Relaxed structures: La4Pd3Ag

In La4Pd3Ag, one Pd atom in 12 (site 1 of 3) was replaced by Li or Co. All runs used one cell of 32 atoms, in which the atoms and the lattice relaxed.

La4Pd3Ag (Pmm2), relaxed in r2SCAN:
{"group": "Pmm2", "cell": {"a": 4.005, "b": 4.767, "c": 11.071}, "sites": [["Ag", "1c", 0.5, 0, 0.9411], ["La", "1a", 0, 0, 0.7171], ["La", "1b", 0, 0.5, 0.999], ["La", "1c", 0.5, 0, 0.2365], ["La", "1d", 0.5, 0.5, 0.4973], ["Pd", "1a", 0, 0, 0.4499], ["Pd", "1b", 0, 0.5, 0.2765], ["Pd", "1d", 0.5, 0.5, 0.7776]]}

La4Pd3Ag (Pmm2), relaxed in PBEsol:
{"group": "Pmm2", "cell": {"a": 3.936, "b": 4.684, "c": 10.959}, "sites": [["Ag", "1d", 0.5, 0.5, 0.9403], ["La", "1a", 0, 0, 0.0008], ["La", "1b", 0, 0.5, 0.7167], ["La", "1c", 0.5, 0, 0.4982], ["La", "1d", 0.5, 0.5, 0.2347], ["Pd", "1a", 0, 0, 0.2777], ["Pd", "1b", 0, 0.5, 0.4488], ["Pd", "1c", 0.5, 0, 0.7778]]}

Li substituting for Pd (site 1 of 3) in La4Pd3Ag (Pmm2), 1 in 12, relaxed in r2SCAN:
{"group": "Fmm2", "cell": {"a": 9.661, "b": 16.088, "c": 21.987}, "sites": [["Ag", "16e", 0.2465, 0.1242, 0.0298], ["La", "4a", 0, 0, 0.0008], ["La", "4a", 0, 0, 0.5103], ["La", "8b", 0.25, 0.25, 0.1402], ["La", "8c", 0, 0.1251, 0.7484], ["La", "8c", 0, 0.1301, 0.2489], ["La", "8c", 0, 0.2451, 0.5009], ["La", "8d", 0.2417, 0, 0.1446], ["La", "16e", 0.2329, 0.1291, 0.8808], ["Li", "4a", 0, 0, 0.3542], ["Pd", "4a", 0, 0, 0.8596], ["Pd", "8b", 0.25, 0.25, 0.2729], ["Pd", "8c", 0, 0.1217, 0.6122], ["Pd", "8c", 0, 0.1261, 0.1116], ["Pd", "8c", 0, 0.2401, 0.362], ["Pd", "8d", 0.2409, 0, 0.2795]]}

Li substituting for Pd (site 1 of 3) in La4Pd3Ag (Pmm2), 1 in 12, relaxed in PBEsol:
{"group": "Fmm2", "cell": {"a": 9.449, "b": 15.794, "c": 21.854}, "sites": [["Ag", "16e", 0.2473, 0.1243, 0.0302], ["La", "4a", 0, 0, 0], ["La", "4a", 0, 0, 0.5075], ["La", "8b", 0.25, 0.25, 0.1406], ["La", "8c", 0, 0.1256, 0.7489], ["La", "8c", 0, 0.129, 0.2482], ["La", "8c", 0, 0.246, 0.5003], ["La", "8d", 0.2446, 0, 0.1441], ["La", "16e", 0.2326, 0.1292, 0.882], ["Li", "4a", 0, 0, 0.3541], ["Pd", "4a", 0, 0, 0.8592], ["Pd", "8b", 0.25, 0.25, 0.2738], ["Pd", "8c", 0, 0.1222, 0.6119], ["Pd", "8c", 0, 0.1255, 0.1114], ["Pd", "8c", 0, 0.239, 0.3613], ["Pd", "8d", 0.2423, 0, 0.2794]]}

Co substituting for Pd (site 1 of 3) in La4Pd3Ag (Pmm2), 1 in 12, relaxed in r2SCAN:
{"group": "Fmm2", "cell": {"a": 9.419, "b": 15.958, "c": 22.243}, "sites": [["Ag", "16e", 0.2478, 0.1256, 0.5293], ["Co", "4a", 0, 0, 0.3689], ["La", "4a", 0, 0, 0.4926], ["La", "4a", 0, 0, 0.9984], ["La", "8b", 0.25, 0.25, 0.1421], ["La", "8c", 0, 0.1219, 0.2521], ["La", "8c", 0, 0.1254, 0.7538], ["La", "8c", 0, 0.2465, 0.9986], ["La", "8d", 0.2438, 0, 0.6394], ["La", "16e", 0.2339, 0.1211, 0.3821], ["Pd", "4a", 0, 0, 0.8617], ["Pd", "8b", 0.25, 0.25, 0.2761], ["Pd", "8c", 0, 0.1235, 0.1108], ["Pd", "8c", 0, 0.1279, 0.6119], ["Pd", "8c", 0, 0.2425, 0.8621], ["Pd", "8d", 0.2483, 0, 0.2744]]}

Co substituting for Pd (site 1 of 3) in La4Pd3Ag (Pmm2), 1 in 12, relaxed in PBEsol:
{"group": "Fmm2", "cell": {"a": 9.286, "b": 15.687, "c": 21.929}, "sites": [["Ag", "16e", 0.2482, 0.1253, 0.5297], ["Co", "4a", 0, 0, 0.366], ["La", "4a", 0, 0, 0.494], ["La", "4a", 0, 0, 0.9967], ["La", "8b", 0.25, 0.25, 0.1423], ["La", "8c", 0, 0.1227, 0.252], ["La", "8c", 0, 0.1249, 0.7527], ["La", "8c", 0, 0.2467, 0.9979], ["La", "8d", 0.2463, 0, 0.64], ["La", "16e", 0.2329, 0.1214, 0.3829], ["Pd", "4a", 0, 0, 0.8611], ["Pd", "8b", 0.25, 0.25, 0.2767], ["Pd", "8c", 0, 0.124, 0.1109], ["Pd", "8c", 0, 0.1271, 0.6114], ["Pd", "8c", 0, 0.2405, 0.8619], ["Pd", "8d", 0.2486, 0, 0.275]]}
